Crystal record: Ir3CuAl4 (P2/m)

This crystal was modelled from Co3CuAl4 (P2/m; itself made from Al by substitution) by replacing Co by Ir.

Method
The geometry is from r2SCAN (VASP, 500 eV cutoff) under symmetry constraints. Values from PBEsol (VASP) and the machine-learned potential MACE-MPA-0 follow a separate relaxation.

Computing times, on virtual CPUs of a shared Intel Xeon server
Method | k-points | One run
r2SCAN (VASP) | 10×14×5 | not given
r2SCAN (GPAW) | 10×14×5 | 5.7 min on 8 CPUs
PBEsol (VASP) | 10×14×5 | not given
MVS (VASP) | 10×14×5 | not given
MACE-MPA-0 | n/a | under 1 s on 1 CPU
One run is the wall time to compute the 8-atom cell from scratch, at fixed geometry with those k-points, plus any analysis of its bands, orbitals and charges, which differs between methods.

The density of states is a broadened average over interpolated bands, and can be 20% or more from the value at the Fermi level itself.

Structure
Monoclinic, P2/m (No. 10), with a = 4.288 Å, b = 2.919 Å, c = 8.807 Å, β = 99.4°
Al 2m (0.103, 0, 0.743), 1b (0, 1/2, 0), 1g (1/2, 0, 1/2)
Ir 1f (0, 1/2, 1/2), 2n (0.392, 1/2, 0.253)
Cu 1d (1/2, 0, 0)

Properties
Property | Method and value
Formation energy (eV/atom) | r2SCAN gives −0.759, PBEsol gives −0.675, MACE-MPA-0 gives −0.693
Volume per atom (Å³) | r2SCAN gives 13.60, PBEsol gives 13.55, MACE-MPA-0 gives 13.82
Bulk modulus (GPa) | MACE-MPA-0 gives 201
Density of states at E_F (states/eV per atom) | r2SCAN gives 0.32, PBEsol gives 0.35

It has no band gap in r2SCAN, and the states at the Fermi level are mainly Ir d.

Stability
At 0 K, MACE-MPA-0 finds no imaginary vibration in a supercell of 64 atoms.